Relaxed structures: AuInSn2

In AuInSn2, every Sn atom was replaced by Ga, Pd or Ag. Each began in the structure of AuInSn2, and the atoms and the lattice relaxed within its symmetry.

AuInSn2 (P4/mmm), relaxed in vdW-DF2 (VASP):
{"group": "P4/mmm", "cell": {"a": 3.702, "c": 8.719}, "sites": [["Au", "1d", 0.5, 0.5, 0.5], ["In", "1c", 0.5, 0.5, 0], ["Sn", "2g", 0, 0, 0.2996]]}

AuInSn2 (P4/mmm), relaxed in HSE06 (our DFT code):
{"group": "P4/mmm", "cell": {"a": 3.414, "c": 8.332}, "sites": [["Au", "1d", 0.5, 0.5, 0.5], ["In", "1c", 0.5, 0.5, 0], ["Sn", "2g", 0, 0, 0.2858]]}

AuInGa2 (P4/mmm), unstable to distortion according to a learned potential, relaxed in PBEsol (our DFT code):
{"group": "P4/mmm", "cell": {"a": 3.139, "c": 7.849}, "sites": [["Au", "1d", 0.5, 0.5, 0.5], ["Ga", "2g", 0, 0, 0.2861], ["In", "1c", 0.5, 0.5, 0]]}

AuInGa2 (P4/mmm), unstable to distortion according to a learned potential, relaxed in vdW-DF2 (VASP) (doubtful: it relaxed to a cell whose proportions differ from the given one's by over 8%):
{"group": "P4/mmm", "cell": {"a": 3.535, "c": 8.303}, "sites": [["Au", "1d", 0.5, 0.5, 0.5], ["Ga", "2g", 0, 0, 0.2993], ["In", "1c", 0.5, 0.5, 0]]}

AuInGa2 (P4/mmm), unstable to distortion according to a learned potential, relaxed in HSE06 (our DFT code):
{"group": "P4/mmm", "cell": {"a": 3.138, "c": 8.17}, "sites": [["Au", "1d", 0.5, 0.5, 0.5], ["Ga", "2g", 0, 0, 0.2891], ["In", "1c", 0.5, 0.5, 0]]}

AuInPd2 (P4/mmm), unstable to distortion according to a learned potential, relaxed in vdW-DF2 (VASP):
{"group": "P4/mmm", "cell": {"a": 3.544, "c": 6.137}, "sites": [["Au", "1d", 0.5, 0.5, 0.5], ["In", "1c", 0.5, 0.5, 0], ["Pd", "2g", 0, 0, 0.243]]}

AuInPd2 (P4/mmm), unstable to distortion according to a learned potential, relaxed in HSE06 (our DFT code):
{"group": "P4/mmm", "cell": {"a": 3.294, "c": 6.185}, "sites": [["Au", "1d", 0.5, 0.5, 0.5], ["In", "1c", 0.5, 0.5, 0], ["Pd", "2g", 0, 0, 0.2425]]}

AuInAg2 (P4/mmm), relaxed in HSE06 (our DFT code):
{"group": "P4/mmm", "cell": {"a": 3.138, "c": 7.698}, "sites": [["Ag", "2g", 0, 0, 0.2633], ["Au", "1d", 0.5, 0.5, 0.5], ["In", "1c", 0.5, 0.5, 0]]}

AuInGa2 (P4/mmm), held on the lattice of AuInSn2, relaxed in r2SCAN (our DFT code):
{"group": "P4/mmm", "cell": {"a": 3.408, "c": 8.397}, "sites": [["Au", "1d", 0.5, 0.5, 0.5], ["Ga", "2g", 0, 0, 0.3161], ["In", "1c", 0.5, 0.5, 0]]}

AuInGa2 (P4/mmm), held on the lattice of AuInSn2, relaxed in PBEsol (our DFT code):
{"group": "P4/mmm", "cell": {"a": 3.379, "c": 8.293}, "sites": [["Au", "1d", 0.5, 0.5, 0.5], ["Ga", "2g", 0, 0, 0.3109], ["In", "1c", 0.5, 0.5, 0]]}

AuInGa2 (P4/mmm), held on the lattice of AuInSn2, relaxed in vdW-DF2 (VASP):
{"group": "P4/mmm", "cell": {"a": 3.703, "c": 8.721}, "sites": [["Au", "1d", 0.5, 0.5, 0.5], ["Ga", "2g", 0, 0, 0.3149], ["In", "1c", 0.5, 0.5, 0]]}

AuInGa2 (P4/mmm), held on the lattice of AuInSn2, relaxed in HSE06 (our DFT code):
{"group": "P4/mmm", "cell": {"a": 3.414, "c": 8.333}, "sites": [["Au", "1d", 0.5, 0.5, 0.5], ["Ga", "2g", 0, 0, 0.3092], ["In", "1c", 0.5, 0.5, 0]]}
